Relaxed structures: Cd2STe

In Cd2STe, one Cd atom in 12 (site 4 of 6) was replaced by Li, Ag or In. All runs used one cell of 24 atoms, in which the atoms and the lattice relaxed.

Cd2STe (Pm), relaxed in r2SCAN (VASP):
{"group": "Pm", "cell": {"a": 7.61, "b": 4.404, "c": 10.791, "beta": 90.22}, "sites": [["Cd", "1a", 0.3326, 0, 0.6636], ["Cd", "1a", 0.6695, 0, 0.3182], ["Cd", "1a", 0.9813, 0, 0.0059], ["Cd", "1b", 0.1644, 0.5, 0.3055], ["Cd", "1b", 0.5201, 0.5, 0.0151], ["Cd", "1b", 0.8331, 0.5, 0.6942], ["S", "1a", 0.9959, 0, 0.2421], ["S", "1b", 0.5039, 0.5, 0.2518], ["S", "1b", 0.8351, 0.5, 0.9307], ["Te", "1a", 0.3323, 0, 0.9237], ["Te", "1a", 0.675, 0, 0.5808], ["Te", "1b", 0.1569, 0.5, 0.5685]]}

Cd2STe (Pm), relaxed in PBEsol (GPAW):
{"group": "Pm", "cell": {"a": 7.511, "b": 4.345, "c": 10.652, "beta": 90.18}, "sites": [["Cd", "1a", 0.333, 0, 0.6632], ["Cd", "1a", 0.6696, 0, 0.3179], ["Cd", "1a", 0.9819, 0, 0.0057], ["Cd", "1b", 0.1644, 0.5, 0.306], ["Cd", "1b", 0.5196, 0.5, 0.015], ["Cd", "1b", 0.8324, 0.5, 0.6947], ["S", "1a", 0.9964, 0, 0.2423], ["S", "1b", 0.5036, 0.5, 0.2521], ["S", "1b", 0.835, 0.5, 0.9309], ["Te", "1a", 0.3324, 0, 0.923], ["Te", "1a", 0.6755, 0, 0.5804], ["Te", "1b", 0.1561, 0.5, 0.5688]]}

Li substituting for Cd (site 4 of 6) in Cd2STe (Pm), 1 in 12, relaxed in r2SCAN (VASP):
24
Lattice="-7.5706 -4.2882 -0.0104 7.5706 -4.2882 0.0104 0.0155 4.2882 10.894" pbc="T T T"
S 1.286 -6.432 0.745
S 1.27 -2.144 0.818
Te -2.483 -4.277 0.884
Te 5.088 -4.299 0.895
Li 1.214 -6.432 3.092
Cd 1.334 -2.144 3.377
Cd -2.581 -4.343 3.691
Cd 4.989 -4.233 3.702
Te 2.381 -4.445 4.58
Te 2.381 0.157 4.58
Te -1.177 -2.144 4.724
Te 6.529 -2.144 4.699
Cd -5.065 0.007 7.39
Cd 2.506 -0.007 7.401
Cd -1.248 2.144 7.515
Cd -1.238 -2.144 7.588
S -3.795 -2.144 8.183
S 3.784 -2.144 8.154
S 0.045 -4.299 8.273
S 0.045 0.011 8.273
Cd 3.631 -2.144 10.702
Cd 3.649 2.144 10.742
Cd -7.385 0.021 10.813
Cd 0.185 -0.021 10.823

Li substituting for Cd (site 4 of 6) in Cd2STe (Pm), 1 in 12, relaxed in PBEsol (GPAW):
24
Lattice="-7.4647 -4.223 -0.0111 7.4647 -4.223 0.0111 0.0166 4.223 10.7804" pbc="T T T"
S 1.274 -6.334 0.693
S 1.255 -2.111 0.823
Te -2.448 -4.21 0.896
Te 5.017 -4.236 0.907
Li 1.198 -6.334 3.022
Cd 1.328 -2.111 3.352
Cd -2.553 -4.28 3.667
Cd 4.911 -4.166 3.679
Te 2.334 -4.395 4.546
Te 2.334 0.172 4.546
Te 6.458 -2.111 4.647
Te -1.154 -2.111 4.675
Cd -4.996 0.004 7.318
Cd 2.468 -0.004 7.33
Cd -1.228 2.111 7.42
Cd -1.221 -2.111 7.497
S -3.739 -2.111 8.106
S 3.738 -2.111 8.059
S 0.04 -4.237 8.186
S 0.04 0.014 8.186
Cd 3.602 -2.111 10.574
Cd 3.604 2.111 10.637
Cd -7.291 0.01 10.695
Cd 0.173 -0.01 10.706

Ag substituting for Cd (site 4 of 6) in Cd2STe (Pm), 1 in 12, spin-polarized, relaxed in r2SCAN (VASP):
24
Lattice="-7.537 -4.3482 0.0123 7.537 -4.3482 -0.0123 -0.0173 4.3482 10.8923" pbc="T T T"
S 1.257 -6.522 0.732
S 1.244 -2.174 0.781
Te 5.04 -4.354 0.852
Te -2.497 -4.342 0.864
Ag 1.23 -6.522 3.217
Cd 1.275 -2.174 3.326
Cd 5.003 -4.334 3.65
Cd -2.534 -4.362 3.662
Te 2.397 -4.418 4.576
Te 2.397 0.07 4.576
Te -1.186 -2.174 4.727
Te 6.417 -2.174 4.688
Cd -5.058 0.007 7.427
Cd 2.479 -0.007 7.415
Cd -1.255 2.174 7.544
Cd -1.25 -2.174 7.586
S 3.737 -2.174 8.148
S -3.81 -2.174 8.181
S 0.016 -4.355 8.268
S 0.016 0.007 8.268
Cd 3.591 -2.174 10.702
Cd 3.603 2.174 10.724
Cd -7.399 0.018 10.836
Cd 0.138 -0.018 10.824

Ag substituting for Cd (site 4 of 6) in Cd2STe (Pm), 1 in 12, spin-polarized, relaxed in PBEsol (GPAW):
24
Lattice="-7.4387 -4.2867 0.0083 7.4387 -4.2867 -0.0083 -0.0115 4.2867 10.7518" pbc="T T T"
S 1.24 -6.43 0.731
S 1.229 -2.143 0.772
Te -2.465 -4.28 0.862
Te 4.973 -4.294 0.854
Ag 1.223 -6.43 3.172
Cd 1.273 -2.143 3.283
Cd -2.504 -4.304 3.622
Cd 4.934 -4.269 3.614
Te 2.36 -4.364 4.52
Te 2.36 0.078 4.52
Te 6.352 -2.143 4.622
Te -1.16 -2.143 4.661
Cd -4.991 0.007 7.328
Cd 2.448 -0.007 7.32
Cd -1.234 2.143 7.434
Cd -1.231 -2.143 7.479
S 3.694 -2.143 8.04
S -3.755 -2.143 8.07
S 0.016 -4.293 8.16
S 0.016 0.007 8.16
Cd 3.553 -2.143 10.563
Cd 3.565 2.143 10.587
Cd -7.303 0.016 10.694
Cd 0.136 -0.016 10.686

In substituting for Cd (site 4 of 6) in Cd2STe (Pm), 1 in 12, relaxed in r2SCAN (VASP):
24
Lattice="-7.6278 -4.4076 0.0328 7.6278 -4.4076 -0.0328 -0.0465 4.4076 10.8883" pbc="T T T"
S 1.279 -6.611 0.729
S 1.277 -2.204 0.746
Te -2.518 -4.408 0.833
Te 5.109 -4.407 0.8
In 1.197 -6.611 3.323
Cd 1.239 -2.204 3.293
Cd -2.552 -4.37 3.63
Cd -2.552 -0.038 3.63
Te 2.464 -4.406 4.576
Te 2.464 -0.001 4.576
Te -1.199 -2.204 4.715
Te 6.355 -2.204 4.697
Cd -5.142 -0.004 7.512
Cd 2.486 0.004 7.479
Cd -1.289 -2.204 7.592
Cd -1.306 2.204 7.624
S 3.744 -2.204 8.123
S -0.01 -4.411 8.245
S -3.871 -2.204 8.166
S -0.01 0.003 8.245
Cd 3.639 -2.204 10.672
Cd 3.627 2.204 10.691
Cd -7.518 -0.014 10.825
Cd 0.109 0.014 10.792

In substituting for Cd (site 4 of 6) in Cd2STe (Pm), 1 in 12, relaxed in PBEsol (GPAW):
24
Lattice="-7.5292 -4.351 0.0193 7.5292 -4.351 -0.0193 -0.0273 4.351 10.7418" pbc="T T T"
S 1.255 -6.527 0.741
S 1.254 -2.176 0.725
Te -2.492 -4.351 0.812
Te 5.037 -4.351 0.793
Cd 1.223 -2.176 3.231
In 1.207 -6.527 3.312
Cd -2.51 -4.308 3.567
Cd -2.51 -0.043 3.567
Te 2.446 -4.323 4.528
Te 2.446 -0.028 4.528
Te -1.173 -2.176 4.646
Te 6.265 -2.175 4.64
Cd -5.059 -0.002 7.408
Cd 2.47 0.002 7.389
Cd -1.256 -2.176 7.485
Cd -1.264 2.175 7.516
S -3.805 -2.176 8.041
S 3.717 -2.175 8.021
S 0.004 -4.352 8.13
S 0.004 0.001 8.13
Cd 3.602 -2.176 10.543
Cd 3.597 2.176 10.549
Cd 0.122 0.009 10.65
Cd -7.407 -0.009 10.669
